Computed properties of LiBi4Sb4InTe14 (P2/m)

LiBi4Sb4InTe14 was built from LiBi8InTe14 (P2/m; itself made from GeBi4Te7 by substitution) by replacing 50% of the Bi by Sb in an ordered pattern.

Method
Structure relaxed by PBE+D3(BJ) in the program VASP. Relaxed separately: the machine-learned potential MACE-MPA-0+D3(BJ).

Computing times, on virtual CPUs of a shared server
Method | k-points | One run
PBE+D3(BJ) (VASP) | 3×5×1 | not given
r2SCAN+D3(BJ) (GPAW) | 3×5×1 | 40 min on 8 CPUs
HSE06 (VASP) | 2×3×1 | not given
MACE-MPA-0+D3(BJ) | n/a | under 1 s on 1 CPU
One run is the wall time to compute the 24-atom cell from scratch, at fixed geometry with those k-points, plus any analysis of its bands, orbitals and charges, which differs between methods.

Properties
Property | PBE+D3(BJ) | MACE-MPA-0+D3(BJ)
Formation energy (eV/atom) | −0.235 | −0.252
Volume per atom (Å³) | 31.40 | 31.75
Bulk modulus (GPa) | n/a | 39

It has no band gap in PBE+D3(BJ).

Stability
At 0 K, MACE-MPA-0+D3(BJ) finds no imaginary vibration in a supercell of 48 atoms.

Structure
data_LiBi4Sb4InTe14
_symmetry_space_group_name_H-M 'P2/m'
_symmetry_Int_Tables_number 10
_cell_length_a 7.468
_cell_length_b 4.326
_cell_length_c 23.324
_cell_angle_alpha 90
_cell_angle_beta 90.13
_cell_angle_gamma 90
loop_
_atom_site_label
_atom_site_fract_x
_atom_site_fract_y
_atom_site_fract_z
Li1 0 0 0
In1 0.5 0.5 0
Te1 0.3232 0 0.0692
Te2 0 0 0.5
Te3 0.0162 0 0.7702
Te4 0.8329 0.5 0.0695
Te5 0.1592 0.5 0.6598
Te6 0.3237 0 0.3402
Te7 0.5 0.5 0.5
Te8 0.5083 0.5 0.2289
Bi1 0.1657 0.5 0.1595
Bi2 0.3337 0 0.586
Sb1 0.1664 0.5 0.4149
Sb2 0.6662 0 0.1521

Li has 6 Te at 2.90 to 2.98 Å; In has 6 Te at 2.97 to 3.01 Å; Bi has 6 Te at 3.02 to 3.25 Å.